Relaxed structures: Zn2Hg2SSe3

In Zn2Hg2SSe3, a fraction x of the S atoms was replaced by Te. Every composition used one cell of 16 atoms with 2 of these sites, and the atoms and the lattice relaxed.

Zn2Hg2SSe3 (Cm), relaxed in r2SCAN:
{"group": "Cm", "cell": {"a": 7.148, "b": 4.129, "c": 13.83, "beta": 99.94}, "sites": [["Hg", "2a", 0.0042, 0.5, 0.5124], ["Hg", "2a", 0.2451, 0.5, 0.2353], ["S", "2a", 0.0557, 0, 0.1672], ["Se", "2a", 0.0686, 0.5, 0.706], ["Se", "2a", 0.3097, 0.5, 0.4291], ["Se", "2a", 0.3138, 0, 0.9413], ["Zn", "2a", 0.2538, 0, 0.7615], ["Zn", "2a", 0.4991, 0.5, 0.9972]]}

Zn2Hg2SSe3 (Cm), relaxed in PBEsol:
{"group": "Cm", "cell": {"a": 7.104, "b": 4.104, "c": 13.721, "beta": 99.97}, "sites": [["Hg", "2a", 0.004, 0.5, 0.512], ["Hg", "2a", 0.2449, 0.5, 0.2346], ["S", "2a", 0.0561, 0, 0.1682], ["Se", "2a", 0.0685, 0.5, 0.7057], ["Se", "2a", 0.3096, 0.5, 0.4291], ["Se", "2a", 0.3139, 0, 0.9417], ["Zn", "2a", 0.2537, 0, 0.7612], ["Zn", "2a", 0.4992, 0.5, 0.9975]]}

Zn2Hg2SSe3 (Cm), relaxed in HSE06:
{"group": "Cm", "cell": {"a": 7.183, "b": 4.148, "c": 13.824, "beta": 99.97}, "sites": [["Hg", "2a", 0.0034, 0.5, 0.5103], ["Hg", "2a", 0.245, 0.5, 0.2355], ["S", "2a", 0.0566, 0, 0.1698], ["Se", "2a", 0.0682, 0.5, 0.7042], ["Se", "2a", 0.31, 0.5, 0.4299], ["Se", "2a", 0.3139, 0, 0.9416], ["Zn", "2a", 0.2536, 0, 0.7605], ["Zn", "2a", 0.4994, 0.5, 0.9981]]}

Zn2Hg2SSe3 (Cm), relaxed in HISS:
{"group": "Cm", "cell": {"a": 7.131, "b": 4.118, "c": 13.734, "beta": 99.96}, "sites": [["Hg", "2a", 0.0034, 0.5, 0.5104], ["Hg", "2a", 0.245, 0.5, 0.2356], ["S", "2a", 0.0566, 0, 0.1698], ["Se", "2a", 0.0682, 0.5, 0.7041], ["Se", "2a", 0.31, 0.5, 0.4299], ["Se", "2a", 0.3139, 0, 0.9416], ["Zn", "2a", 0.2536, 0, 0.7605], ["Zn", "2a", 0.4994, 0.5, 0.9982]]}

Zn4Hg4TeSSe6 (Pm), relaxed in PBEsol:
{"group": "Pm", "cell": {"a": 7.201, "b": 4.153, "c": 13.959, "beta": 99.83}, "sites": [["Hg", "1a", 0.2741, 0, 0.764], ["Hg", "1a", 0.4839, 0, 0.4818], ["Hg", "1b", 0.003, 0.5, 0.4903], ["Hg", "1b", 0.727, 0.5, 0.7433], ["S", "1b", 0.4492, 0.5, 0.8348], ["Se", "1a", 0.1933, 0, 0.5709], ["Se", "1a", 0.4301, 0, 0.2925], ["Se", "1a", 0.6855, 0, 0.0648], ["Se", "1b", 0.1927, 0.5, 0.0644], ["Se", "1b", 0.6812, 0.5, 0.5564], ["Se", "1b", 0.9336, 0.5, 0.2971], ["Te", "1a", 0.9401, 0, 0.8313], ["Zn", "1a", 0.0048, 0, 0.0197], ["Zn", "1a", 0.7482, 0, 0.2432], ["Zn", "1b", 0.2471, 0.5, 0.2417], ["Zn", "1b", 0.5061, 0.5, 0.0041]]}

Zn4Hg4TeSSe6 (Pm), relaxed in HSE06:
{"group": "Pm", "cell": {"a": 7.268, "b": 4.215, "c": 14.044, "beta": 99.99}, "sites": [["Hg", "1a", 0.2716, 0, 0.7635], ["Hg", "1a", 0.488, 0, 0.4838], ["Hg", "1b", 0.0028, 0.5, 0.492], ["Hg", "1b", 0.731, 0.5, 0.7451], ["S", "1b", 0.4471, 0.5, 0.8321], ["Se", "1a", 0.193, 0, 0.569], ["Se", "1a", 0.4303, 0, 0.294], ["Se", "1a", 0.6849, 0, 0.0641], ["Se", "1b", 0.1922, 0.5, 0.0646], ["Se", "1b", 0.6813, 0.5, 0.5568], ["Se", "1b", 0.9332, 0.5, 0.2981], ["Te", "1a", 0.9397, 0, 0.8299], ["Zn", "1a", 0.0047, 0, 0.0188], ["Zn", "1a", 0.7477, 0, 0.2433], ["Zn", "1b", 0.2476, 0.5, 0.2424], ["Zn", "1b", 0.5049, 0.5, 0.0025]]}

Zn4Hg4TeSSe6 (Pm), relaxed in HISS:
{"group": "Pm", "cell": {"a": 7.221, "b": 4.184, "c": 13.958, "beta": 100.0}, "sites": [["Hg", "1a", 0.2715, 0, 0.7624], ["Hg", "1a", 0.4896, 0, 0.4836], ["Hg", "1b", 0.0027, 0.5, 0.4919], ["Hg", "1b", 0.7301, 0.5, 0.7458], ["S", "1b", 0.4461, 0.5, 0.8321], ["Se", "1a", 0.1939, 0, 0.5685], ["Se", "1a", 0.4305, 0, 0.2941], ["Se", "1a", 0.6845, 0, 0.064], ["Se", "1b", 0.1918, 0.5, 0.0649], ["Se", "1b", 0.682, 0.5, 0.5575], ["Se", "1b", 0.9332, 0.5, 0.2983], ["Te", "1a", 0.9403, 0, 0.8299], ["Zn", "1a", 0.0043, 0, 0.0188], ["Zn", "1a", 0.7476, 0, 0.2432], ["Zn", "1b", 0.2476, 0.5, 0.2426], ["Zn", "1b", 0.5043, 0.5, 0.0025]]}

Zn2Hg2TeSe3 (Cm), relaxed in r2SCAN:
{"group": "Cm", "cell": {"a": 7.336, "b": 4.24, "c": 14.33, "beta": 99.87}, "sites": [["Hg", "2a", 0.0055, 0.5, 0.5165], ["Hg", "2a", 0.2526, 0.5, 0.258], ["Se", "2a", 0.0682, 0.5, 0.7048], ["Se", "2a", 0.3095, 0, 0.9286], ["Se", "2a", 0.3144, 0.5, 0.443], ["Te", "2a", 0.0553, 0, 0.1658], ["Zn", "2a", 0.2514, 0, 0.7545], ["Zn", "2a", 0.493, 0.5, 0.9789]]}

Zn2Hg2TeSe3 (Cm), relaxed in PBEsol:
{"group": "Cm", "cell": {"a": 7.289, "b": 4.213, "c": 14.204, "beta": 99.91}, "sites": [["Hg", "2a", 0.0054, 0.5, 0.5161], ["Hg", "2a", 0.2526, 0.5, 0.2579], ["Se", "2a", 0.0681, 0.5, 0.7046], ["Se", "2a", 0.3097, 0, 0.9291], ["Se", "2a", 0.3144, 0.5, 0.4432], ["Te", "2a", 0.0553, 0, 0.1662], ["Zn", "2a", 0.2513, 0, 0.7541], ["Zn", "2a", 0.493, 0.5, 0.9788]]}

Zn2Hg2TeSe3 (Cm), relaxed in HSE06:
{"group": "Cm", "cell": {"a": 7.373, "b": 4.266, "c": 14.299, "beta": 99.94}, "sites": [["Hg", "2a", 0.2481, 0, 0.7426], ["Hg", "2a", 0.4955, 0, 0.4856], ["Se", "2a", 0.1853, 0, 0.5565], ["Se", "2a", 0.19, 0.5, 0.0706], ["Se", "2a", 0.432, 0, 0.2968], ["Te", "2a", 0.4438, 0.5, 0.8316], ["Zn", "2a", 0.0066, 0, 0.02], ["Zn", "2a", 0.2486, 0.5, 0.2462]]}

Zn2Hg2TeSe3 (Cm), relaxed in HISS:
{"group": "Cm", "cell": {"a": 7.342, "b": 4.236, "c": 14.166, "beta": 99.92}, "sites": [["Hg", "2a", 0.2478, 0, 0.7435], ["Hg", "2a", 0.4954, 0, 0.486], ["Se", "2a", 0.1855, 0, 0.5564], ["Se", "2a", 0.1902, 0.5, 0.0706], ["Se", "2a", 0.4321, 0, 0.2969], ["Te", "2a", 0.4438, 0.5, 0.8313], ["Zn", "2a", 0.0065, 0, 0.0192], ["Zn", "2a", 0.2486, 0.5, 0.2462]]}
